Relaxed structures: PtAl2

In PtAl2, one Pt atom in 8 was replaced by Mn, Zn or Ir. All runs used one cell of 24 atoms, in which the atoms and the lattice relaxed.

PtAl2 (Fm-3m), relaxed in vdW-DF3-opt2 (Quantum ESPRESSO):
{"group": "Fm-3m", "cell": {"a": 5.917}, "sites": [["Al", "8c", 0.25, 0.25, 0.25], ["Pt", "4a", 0, 0, 0]]}

Mn substituting for Pt in PtAl2 (Fm-3m), 1 in 8, spin-polarized, relaxed in r2SCAN (our DFT code):
{"group": "Fm-3m", "cell": {"a": 11.822}, "sites": [["Al", "32f", 0.1249, 0.1249, 0.3751], ["Al", "32f", 0.1255, 0.1255, 0.1255], ["Mn", "4a", 0, 0, 0], ["Pt", "4b", 0, 0, 0.5], ["Pt", "24d", 0, 0.25, 0.25]]}

Mn substituting for Pt in PtAl2 (Fm-3m), 1 in 8, spin-polarized, relaxed in PBEsol (our DFT code):
{"group": "Fm-3m", "cell": {"a": 11.76}, "sites": [["Al", "32f", 0.1213, 0.1213, 0.1213], ["Al", "32f", 0.1255, 0.1255, 0.3745], ["Mn", "4a", 0, 0, 0], ["Pt", "4b", 0, 0, 0.5], ["Pt", "24d", 0, 0.25, 0.25]]}

Mn substituting for Pt in PtAl2 (Fm-3m), 1 in 8, spin-polarized, relaxed in HSE06 (our DFT code):
{"group": "Fm-3m", "cell": {"a": 11.865}, "sites": [["Al", "32f", 0.1243, 0.1243, 0.3757], ["Al", "32f", 0.1291, 0.1291, 0.1291], ["Mn", "4a", 0, 0, 0], ["Pt", "4b", 0, 0, 0.5], ["Pt", "24d", 0, 0.25, 0.25]]}

Mn substituting for Pt in PtAl2 (Fm-3m), 1 in 8, spin-polarized, relaxed in HSE12s (our DFT code) (doubtful):
{"group": "Fm-3m", "cell": {"a": 11.889}, "sites": [["Al", "32f", 0.1237, 0.1237, 0.3763], ["Al", "32f", 0.1332, 0.1332, 0.1332], ["Mn", "4a", 0, 0, 0], ["Pt", "4b", 0, 0, 0.5], ["Pt", "24d", 0, 0.25, 0.25]]}

Zn substituting for Pt in PtAl2 (Fm-3m), 1 in 8, relaxed in r2SCAN (our DFT code):
{"group": "Fm-3m", "cell": {"a": 11.812}, "sites": [["Al", "32f", 0.1249, 0.1249, 0.3751], ["Al", "32f", 0.1266, 0.1266, 0.1266], ["Pt", "4b", 0, 0, 0.5], ["Pt", "24d", 0, 0.25, 0.25], ["Zn", "4a", 0, 0, 0]]}

Zn substituting for Pt in PtAl2 (Fm-3m), 1 in 8, relaxed in PBEsol (our DFT code):
{"group": "Fm-3m", "cell": {"a": 11.796}, "sites": [["Al", "32f", 0.1249, 0.1249, 0.3751], ["Al", "32f", 0.1265, 0.1265, 0.1265], ["Pt", "4b", 0, 0, 0.5], ["Pt", "24d", 0, 0.25, 0.25], ["Zn", "4a", 0, 0, 0]]}

Zn substituting for Pt in PtAl2 (Fm-3m), 1 in 8, relaxed in HSE06 (our DFT code):
{"group": "Fm-3m", "cell": {"a": 11.824}, "sites": [["Al", "32f", 0.1248, 0.1248, 0.3752], ["Al", "32f", 0.1276, 0.1276, 0.1276], ["Pt", "4b", 0, 0, 0.5], ["Pt", "24d", 0, 0.25, 0.25], ["Zn", "4a", 0, 0, 0]]}

Zn substituting for Pt in PtAl2 (Fm-3m), 1 in 8, relaxed in HSE12s (our DFT code):
{"group": "Fm-3m", "cell": {"a": 11.813}, "sites": [["Al", "32f", 0.1247, 0.1247, 0.3753], ["Al", "32f", 0.128, 0.128, 0.128], ["Pt", "4b", 0, 0, 0.5], ["Pt", "24d", 0, 0.25, 0.25], ["Zn", "4a", 0, 0, 0]]}

Ir substituting for Pt in PtAl2 (Fm-3m), 1 in 8, relaxed in r2SCAN (our DFT code):
{"group": "Fm-3m", "cell": {"a": 11.798}, "sites": [["Al", "32f", 0.1236, 0.1236, 0.1236], ["Al", "32f", 0.1251, 0.1251, 0.3749], ["Ir", "4a", 0, 0, 0], ["Pt", "4b", 0, 0, 0.5], ["Pt", "24d", 0, 0.25, 0.25]]}

Ir substituting for Pt in PtAl2 (Fm-3m), 1 in 8, relaxed in PBEsol (our DFT code):
{"group": "Fm-3m", "cell": {"a": 11.782}, "sites": [["Al", "32f", 0.1237, 0.1237, 0.1237], ["Al", "32f", 0.1251, 0.1251, 0.3749], ["Ir", "4a", 0, 0, 0], ["Pt", "4b", 0, 0, 0.5], ["Pt", "24d", 0, 0.25, 0.25]]}

Ir substituting for Pt in PtAl2 (Fm-3m), 1 in 8, relaxed in vdW-DF3-opt2 (Quantum ESPRESSO):
{"group": "Fm-3m", "cell": {"a": 11.824}, "sites": [["Al", "32f", 0.1237, 0.1237, 0.1237], ["Al", "32f", 0.1251, 0.1251, 0.3749], ["Ir", "4a", 0, 0, 0], ["Pt", "4b", 0, 0, 0.5], ["Pt", "24d", 0, 0.25, 0.25]]}

Ir substituting for Pt in PtAl2 (Fm-3m), 1 in 8, relaxed in HSE06 (our DFT code):
{"group": "Fm-3m", "cell": {"a": 11.797}, "sites": [["Al", "32f", 0.1235, 0.1235, 0.1235], ["Al", "32f", 0.1252, 0.1252, 0.3748], ["Ir", "4a", 0, 0, 0], ["Pt", "4b", 0, 0, 0.5], ["Pt", "24d", 0, 0.25, 0.25]]}

Ir substituting for Pt in PtAl2 (Fm-3m), 1 in 8, relaxed in HSE12s (our DFT code):
{"group": "Fm-3m", "cell": {"a": 11.781}, "sites": [["Al", "32f", 0.1234, 0.1234, 0.1234], ["Al", "32f", 0.1252, 0.1252, 0.3748], ["Ir", "4a", 0, 0, 0], ["Pt", "4b", 0, 0, 0.5], ["Pt", "24d", 0, 0.25, 0.25]]}
